Relaxed structures: La2Se3

Films of La2Se3 were cut with (001), (010), (100) or (110) faces. Each has the bulk's composition, and bare surfaces. The in-plane lattice was held at the bulk's, and all atoms relaxed.

La2Se3 (P21/m), relaxed in HSE06:
{"group": "P2_1/m", "cell": {"a": 8.352, "b": 4.273, "c": 8.536, "beta": 93.12}, "sites": [["La", "2e", 0.1869, 0.75, 0.1431], ["La", "2e", 0.2654, 0.75, 0.6159], ["Se", "2e", 0.1161, 0.25, 0.3773], ["Se", "2e", 0.1787, 0.25, 0.8917], ["Se", "2e", 0.4848, 0.75, 0.3282]]}

The (001) surface of La2Se3 (P21/m), 8.4 Å film, relaxed in HSE06:
10
Lattice="8.3522 0 0 0 4.2727 0 0 0 19.5482" pbc="T T F"
Se 6.844 3.205 6.477
La 1.235 3.205 7.078
Se 3.811 3.205 8.272
La 5.922 1.068 8.469
Se 0.797 1.068 8.888
Se 7.134 3.205 10.66
La 2.009 3.205 11.079
Se 4.12 1.068 11.276
La 6.696 1.068 12.47
Se 1.087 1.068 13.071

The (001) surface of La2Se3 (P21/m), 8.4 Å film, relaxed in PBEsol:
10
Lattice="8.2445 0 0 0 4.2223 0 0 0 19.5482" pbc="T T F"
Se 6.748 3.167 6.542
La 1.244 3.167 7.07
Se 3.759 3.167 8.33
La 5.866 1.056 8.519
Se 0.797 1.056 8.896
Se 7.032 3.167 10.653
La 1.963 3.167 11.029
Se 4.07 1.056 11.218
La 6.585 1.056 12.478
Se 1.081 1.056 13.006

The (001) surface of La2Se3 (P21/m), 8.4 Å film, relaxed in r2SCAN:
10
Lattice="8.38 0 0 0 4.2837 0 0 0 19.5482" pbc="T T F"
Se 6.891 3.213 6.476
La 1.264 3.213 7.06
Se 3.838 3.213 8.265
La 5.954 1.071 8.464
Se 0.815 1.071 8.879
Se 7.143 3.213 10.669
La 2.004 3.213 11.084
Se 4.12 1.071 11.284
La 6.694 1.071 12.489
Se 1.067 1.071 13.072

The (010) surface of La2Se3 (P21/m), 10.6 Å film, relaxed in HSE06:
25
Lattice="8.5363 -0.0224 0 -0.4338 8.3409 0 0 0 21.4449" pbc="T T F"
Se 2.97 2.567 4.849
La 1.18 1.119 6.363
Se 4.935 7.574 6.521
La 5.06 2.092 6.626
Se 0.713 6.63 6.693
Se 7.628 1.693 8.435
Se 5.309 4.445 8.468
La 6.939 6.899 8.513
Se 3.047 1.275 8.599
La 2.964 6.508 8.607
La 0.979 1.839 10.722
La 5.012 2.527 10.722
Se 2.491 4.316 10.722
Se 0.534 7.179 10.722
Se 4.931 7.699 10.722
Se 3.047 1.275 12.846
La 2.964 6.508 12.838
La 6.939 6.899 12.932
Se 7.628 1.693 13.01
Se 5.309 4.445 12.977
La 5.06 2.092 14.819
Se 0.713 6.63 14.752
Se 4.935 7.574 14.924
La 1.18 1.119 15.082
Se 2.97 2.567 16.596

The (010) surface of La2Se3 (P21/m), 10.6 Å film, relaxed in PBEsol:
25
Lattice="8.4241 0.0006 0 -0.4059 8.2345 0 0 0 21.4449" pbc="T T F"
Se 2.876 2.606 4.952
La 1.105 1.138 6.436
Se 4.922 7.49 6.562
La 4.999 2.09 6.656
Se 0.73 6.559 6.721
Se 7.477 1.685 8.529
Se 5.256 4.389 8.497
Se 3.017 1.274 8.609
La 2.948 6.429 8.623
La 6.887 6.801 8.557
La 1.003 1.824 10.722
La 5.029 2.439 10.722
Se 2.519 4.263 10.722
Se 0.591 7.067 10.722
Se 4.889 7.572 10.722
Se 3.017 1.274 12.836
La 2.948 6.429 12.822
Se 7.477 1.685 12.915
Se 5.256 4.389 12.948
La 6.887 6.801 12.888
Se 0.73 6.559 14.724
La 4.999 2.09 14.789
Se 4.922 7.49 14.882
La 1.105 1.138 15.009
Se 2.876 2.606 16.493

The (010) surface of La2Se3 (P21/m), 10.6 Å film, relaxed in r2SCAN:
25
Lattice="8.5636 -0.0337 0 -0.4461 8.3682 0 0 0 21.4449" pbc="T T F"
Se 2.981 2.598 4.858
La 1.184 1.12 6.345
Se 4.933 7.595 6.51
La 5.091 2.096 6.621
Se 0.701 6.646 6.69
Se 7.657 1.686 8.428
Se 5.32 4.45 8.47
La 6.948 6.912 8.508
Se 3.057 1.273 8.592
La 2.961 6.518 8.6
La 0.985 1.838 10.722
La 5.024 2.523 10.722
Se 2.486 4.325 10.722
Se 0.511 7.195 10.722
Se 4.935 7.706 10.722
La 2.961 6.518 12.845
Se 3.057 1.273 12.853
La 6.948 6.912 12.937
Se 7.657 1.686 13.017
Se 5.32 4.45 12.975
La 5.091 2.096 14.824
Se 0.701 6.646 14.755
Se 4.933 7.595 14.935
La 1.184 1.12 15.1
Se 2.981 2.598 16.587

The (100) surface of La2Se3 (P21/m), 8.2 Å film, relaxed in HSE06:
10
Lattice="4.2727 0 0 0 8.5363 0 0 0 19.2817" pbc="T T F"
Se 1.068 3.37 6.379
Se 1.068 7.659 6.895
La 3.205 1.264 6.954
La 3.205 5.273 7.754
Se 3.205 2.609 9.451
Se 1.068 5.515 9.831
La 1.068 2.851 11.528
La 1.068 6.861 12.328
Se 3.205 0.466 12.387
Se 3.205 4.754 12.903

The (100) surface of La2Se3 (P21/m), 8.2 Å film, relaxed in PBEsol:
10
Lattice="4.2223 0 0 0 8.4241 0 0 0 19.2817" pbc="T T F"
Se 1.056 3.325 6.438
La 3.167 1.248 6.993
Se 1.056 7.537 6.957
La 3.167 5.224 7.755
Se 3.167 2.598 9.457
Se 1.056 5.42 9.825
La 1.056 2.794 11.527
Se 3.167 0.48 12.325
La 1.056 6.77 12.289
Se 3.167 4.693 12.843

The (100) surface of La2Se3 (P21/m), 8.2 Å film, relaxed in r2SCAN:
10
Lattice="4.2837 0 0 0 8.5636 0 0 0 19.2817" pbc="T T F"
Se 1.071 3.399 6.376
La 3.213 1.279 6.931
Se 1.071 7.7 6.893
La 3.213 5.303 7.756
Se 3.213 2.608 9.447
Se 1.071 5.543 9.835
La 1.071 2.848 11.526
Se 3.213 0.45 12.389
La 1.071 6.871 12.35
Se 3.213 4.751 12.906

The (110) surface of La2Se3 (P21/m), 11.3 Å film, relaxed in HSE06:
30
Lattice="8.5363 -0.0199 0 -0.4338 9.3716 0 0 0 23.7343" pbc="T T F"
Se 0.884 6.484 6.545
Se 5.028 7.274 6.853
Se 5.753 3.172 7.116
La 0.805 8.987 7.94
La 3.16 5.213 7.964
La 7.048 5.536 8.049
La 5.2 0.571 8.307
Se 2.583 2.117 8.574
Se 2.787 7.823 9.615
Se 7.229 8.282 9.744
Se 0.655 4.632 10.212
Se 4.963 5.146 10.445
Se 5.519 1.341 11.073
La 2.963 3.031 11.623
La 0.687 7.26 11.742
La 7 3.658 11.993
La 4.724 7.887 12.112
Se 2.602 0.206 12.661
Se 2.724 5.772 13.29
Se 7.032 6.286 13.522
Se 0.458 2.636 13.99
Se 4.9 3.095 14.12
Se 5.104 8.801 15.16
La 2.92 0.975 15.428
La 0.639 5.382 15.685
La 6.882 1.931 15.794
La 4.527 5.705 15.77
Se 1.934 7.746 16.618
Se 2.659 3.644 16.881
Se 6.803 4.434 17.19

The (110) surface of La2Se3 (P21/m), 11.3 Å film, relaxed in PBEsol:
30
Lattice="8.4241 0.0005 0 -0.4059 9.2539 0 0 0 23.7343" pbc="T T F"
Se 0.848 6.397 6.61
Se 4.938 7.198 6.919
Se 5.549 3.177 7.183
La 3.084 5.119 8.033
La 0.76 8.889 7.971
La 6.93 5.48 8.116
La 5.086 0.559 8.342
Se 2.495 2.093 8.677
Se 2.738 7.74 9.635
Se 7.091 8.194 9.79
Se 0.662 4.596 10.212
Se 4.899 5.086 10.466
Se 5.425 1.344 11.076
La 2.907 3.014 11.661
La 0.683 7.189 11.749
La 6.929 3.611 11.985
La 4.705 7.786 12.073
Se 2.593 0.203 12.658
Se 2.713 5.714 13.268
Se 6.95 6.204 13.522
Se 0.521 2.606 13.944
Se 4.873 3.06 14.099
Se 5.116 8.707 15.057
La 2.932 0.988 15.393
La 0.682 5.32 15.618
La 4.528 5.682 15.701
La 6.852 1.912 15.764
Se 2.062 7.624 16.552
Se 2.674 3.602 16.816
Se 6.764 4.403 17.124

The (110) surface of La2Se3 (P21/m), 11.3 Å film, relaxed in r2SCAN:
30
Lattice="8.5636 -0.0299 0 -0.4461 9.4009 0 0 0 23.7343" pbc="T T F"
Se 0.882 6.509 6.548
Se 5.041 7.269 6.836
Se 5.844 3.132 7.131
La 0.797 9.04 7.914
La 3.156 5.239 7.969
La 7.072 5.539 8.052
La 5.239 0.544 8.3
Se 2.615 2.124 8.571
Se 2.781 7.853 9.604
Se 7.254 8.301 9.739
Se 0.652 4.644 10.211
Se 4.973 5.147 10.439
Se 5.54 1.334 11.075
La 2.967 3.034 11.625
La 0.684 7.286 11.739
La 7.015 3.657 11.996
La 4.732 7.909 12.11
Se 2.605 0.207 12.66
Se 2.725 5.796 13.296
Se 7.047 6.299 13.523
Se 0.445 2.641 13.996
Se 4.918 3.09 14.131
Se 5.084 8.819 15.163
La 2.906 0.998 15.434
La 0.626 5.404 15.682
La 6.901 1.902 15.82
La 4.542 5.704 15.765
Se 1.855 7.811 16.603
Se 2.658 3.673 16.898
Se 6.816 4.433 17.187
